Orthorhombic Eu7TaSi4 from first principles

The starting structure is that of K7TaAs4 (Pmn21), with K replaced by Eu, and As replaced by Si.

Method
VASP relaxed the atoms and the lattice in PBE+U, with PBE PAW potentials (Si, Eu, Ta_pv), a 520 eV cutoff, Gaussian smearing of 0.1 eV, U = 6 eV on Eu f and 3×3×4 k-points along the computed cell's own vectors. The spins are collinear and spin–orbit coupling is left out, so no moment has an orbital part. An atom's moment is the part within a sphere round it, so the atoms' moments needn't add up to the cell's. In a test, a search of spin orders like the one below ended with antiparallel spins for three in four known antiferromagnets, and with parallel ones for seven in eight ferromagnets.

Computing times, on virtual CPUs of a shared Intel Xeon server
Method | k-points | Work | Runs | Total CPU time
PBE+U (VASP) | 3×3×4 | 1 cell of 24 atoms, relaxed | 5 | 96 h
A total includes any relaxation, mostly from another method's geometry, and further runs for band edges, spin states, other properties or references, whose cells and meshes can differ.

The PBE+U formation energy is against the pure elements, each relaxed by the same method, and has no fitted corrections. In a test on known compounds, such values lay typically 0.05 eV per atom from measured enthalpies, and over 0.18 in one case of ten. It doesn't show whether the crystal is stable against other compounds.

Structure
The crystal is orthorhombic (Pmn21). Its 24-atom cell in POSCAR format:
Eu7TaSi4
1.0
9.8105 0 0
0 8.9307 0
0 0 7.8919
Si Eu Ta
8 14 2
Direct
0 0.6663 0.6797
0.5 0.3337 0.1797
0.2152 0.818 0.0995
0.2848 0.182 0.5995
0.7152 0.182 0.5995
0.7848 0.818 0.0995
0.5 0.6137 0.5698
0 0.3863 0.0698
0.276 0.833 0.7091
0.224 0.167 0.2091
0.776 0.167 0.2091
0.724 0.833 0.7091
0.2942 0.4597 0.8679
0.2058 0.5403 0.3679
0.7942 0.5403 0.3679
0.7058 0.4597 0.8679
0.5 0.6768 0.164
0 0.3232 0.664
0 0.0224 0.8945
0.5 0.9776 0.3945
0 0.9037 0.3908
0.5 0.0963 0.8908
0 0.6676 0.0066
0.5 0.3324 0.5066

Spin moments in μB, in the same order of atoms:
PBE+U: −0.08 −0.08 −0.08 −0.08 −0.08 −0.08 −0.08 −0.08 6.81 6.81 6.81 6.81 6.80 6.80 6.80 6.80 6.81 6.81 6.84 6.84 6.85 6.85 0.38 0.38

Results
Property | Method and value
Net spin moment of the 24-atom cell | PBE+U gives 103.99 μB
Formation energy | PBE+U gives −0.287 eV/atom
Volume | PBE+U gives 28.81 Å³ per atom

In PBE+U the state given has parallel spins, and no gap or one of under 0.1 eV. Its spins started with sizes of 7 μB on Eu. The crystal was first relaxed from a start with parallel spins, and two other patterns of signs were then tried at that geometry. The first state is the one given. The nearest other had antiparallel spins that don't cancel, with a net moment of 89.95 μB for this cell, and lay 9 meV per atom of Eu above it. So small a difference leaves the true order open. The relaxation kept the symmetry of the atoms and their starting spins. Any distortions of under 0.02 Å were then averaged out.